Relaxed structures: In3Te4

In In3Te4, one In atom in 12 (site 2 of 2) was replaced by Rh or Hf. All runs used one cell of 28 atoms, in which the atoms and the lattice relaxed.

Rh substituting for In (site 2 of 2) in In3Te4 (R-3m), 1 in 12, relaxed in r2SCAN+rVV10:
{"group": "R3m", "cell": {"a": 8.498, "c": 40.542}, "sites": [["In", "3a", 0, 0, 0.4971], ["In", "3a", 0, 0, 0.9239], ["In", "9b", 0.0003, 0.5002, 0.9272], ["In", "9b", 0.0004, 0.5002, 0.4995], ["In", "9b", 0.0026, 0.5013, 0.0718], ["Rh", "3a", 0, 0, 0.0816], ["Te", "3a", 0, 0, 0.2102], ["Te", "3a", 0, 0, 0.3682], ["Te", "3a", 0, 0, 0.6306], ["Te", "3a", 0, 0, 0.7912], ["Te", "9b", 0.002, 0.501, 0.2094], ["Te", "9b", 0.006, 0.503, 0.6291], ["Te", "9b", 0.025, 0.5125, 0.7861], ["Te", "9b", 0.1855, 0.371, 0.7093]]}

Rh substituting for In (site 2 of 2) in In3Te4 (R-3m), 1 in 12, relaxed in rVV10:
{"group": "R3m", "cell": {"a": 8.735, "c": 40.014}, "sites": [["In", "3a", 0, 0, 0.0039], ["In", "3a", 0, 0, 0.5743], ["In", "9b", 0.0007, 0.5003, 0], ["In", "9b", 0.0018, 0.5009, 0.5698], ["In", "9b", 0.1672, 0.3345, 0.7636], ["Rh", "3a", 0, 0, 0.4224], ["Te", "3a", 0, 0, 0.135], ["Te", "3a", 0, 0, 0.2879], ["Te", "3a", 0, 0, 0.7098], ["Te", "3a", 0, 0, 0.8644], ["Te", "9b", 0.0361, 0.518, 0.1281], ["Te", "9b", 0.1687, 0.3374, 0.6226], ["Te", "9b", 0.1706, 0.3412, 0.2004], ["Te", "9b", 0.1821, 0.3642, 0.0496]]}

Hf substituting for In (site 2 of 2) in In3Te4 (R-3m), 1 in 12, relaxed in r2SCAN+rVV10:
{"group": "R3m", "cell": {"a": 8.54, "c": 41.307}, "sites": [["Hf", "3a", 0, 0, 0.0761], ["In", "3a", 0, 0, 0.5013], ["In", "3a", 0, 0, 0.925], ["In", "9b", 0.0001, 0.5001, 0.9257], ["In", "9b", 0.0018, 0.5009, 0.5002], ["In", "9b", 0.0028, 0.5014, 0.0753], ["Te", "3a", 0, 0, 0.2087], ["Te", "3a", 0, 0, 0.372], ["Te", "3a", 0, 0, 0.6275], ["Te", "3a", 0, 0, 0.79], ["Te", "9b", 0.0007, 0.5004, 0.6275], ["Te", "9b", 0.0131, 0.5066, 0.7891], ["Te", "9b", 0.1682, 0.3364, 0.5424], ["Te", "9b", 0.1734, 0.3468, 0.7062]]}

Hf substituting for In (site 2 of 2) in In3Te4 (R-3m), 1 in 12, relaxed in rVV10:
{"group": "R3m", "cell": {"a": 8.75, "c": 41.209}, "sites": [["Hf", "3a", 0, 0, 0.5742], ["In", "3a", 0, 0, 0.001], ["In", "3a", 0, 0, 0.4272], ["In", "9b", 0.0022, 0.5011, 0.0003], ["In", "9b", 0.0032, 0.5016, 0.5732], ["In", "9b", 0.1669, 0.3337, 0.7612], ["Te", "3a", 0, 0, 0.1306], ["Te", "3a", 0, 0, 0.2891], ["Te", "3a", 0, 0, 0.7097], ["Te", "3a", 0, 0, 0.8685], ["Te", "9b", 0.0002, 0.5001, 0.1306], ["Te", "9b", 0.0176, 0.5088, 0.2876], ["Te", "9b", 0.1683, 0.3365, 0.0435], ["Te", "9b", 0.1753, 0.3506, 0.2035]]}
